Cr3Rh13 (Amm2)

Cr3Rh13 was derived from Fe3Ir13 (Amm2) by replacing Fe by Cr, then replacing Ir by Rh.

The DFT code relaxed the cell in PBEsol, with the DFT code's soft PAW datasets, plane waves to 420 eV, Gaussian smearing of 0.1 eV. A copy was also relaxed with the machine-learned potential PET-OMat-S.

Computing times, on virtual CPUs of a shared AMD EPYC server
Method | k-points | One run
PBEsol | 4×6×6 | 2.5 min on 2 CPUs
r2SCAN | 4×6×6 | 2 min on 2 CPUs
PET-OMat-S | n/a | under 1 s on 1 CPU
One run is the wall time to compute the 16-atom cell from scratch, at fixed geometry with those k-points, plus any analysis of its bands, orbitals and charges, which differs between methods.

Bulk Cr3Rh13 was computed with parallel spins. At its relaxed geometry under PBEsol, the lower of two antiparallel starts ends within 15 meV per magnetic atom, so the true order is left open.

The crystal is orthorhombic (Amm2). Its primitive cell in fractional coordinates:
a, b, c = 7.468, 5.311, 5.311 Å; α, β, γ = 89.53°, 90°, 90°
Cr 0 0.0071 0.0071
Cr 0.257 0.7443 0.7443
Cr 0.743 0.7443 0.7443
Rh 0 0.5016 0.5016
Rh 0.5 0.993 0.993
Rh 0.5 0.5046 0.5046
Rh 0.2417 0.2445 0.2445
Rh 0.7583 0.2445 0.2445
Rh 0 0.5157 0.9885
Rh 0 0.9885 0.5157
Rh 0.5 0.4977 0.997
Rh 0.5 0.997 0.4977
Rh 0.2472 0.7508 0.2422
Rh 0.7528 0.2422 0.7508
Rh 0.7528 0.7508 0.2422
Rh 0.2472 0.2422 0.7508

At 0 K, PET-OMat-S finds no imaginary vibration in a supercell of 64 atoms.

Method | Formation energy (eV/atom) | Spin moment per atom (μB) | Volume per atom (Å³) | Bulk modulus (GPa)
PBEsol | −0.053 | 0.16 | 13.17 | n/a
PET-OMat-S | −0.057 | n/a | 13.74 | 206

It has no band gap in PBEsol, and the states at the Fermi level are mainly Rh d and Cr d. The hybrid HSE06 in a DFT program has no result, as its electronic state failed the program's own checks. The hybrid HISS in a DFT program has no result, as its electronic state failed the program's own checks.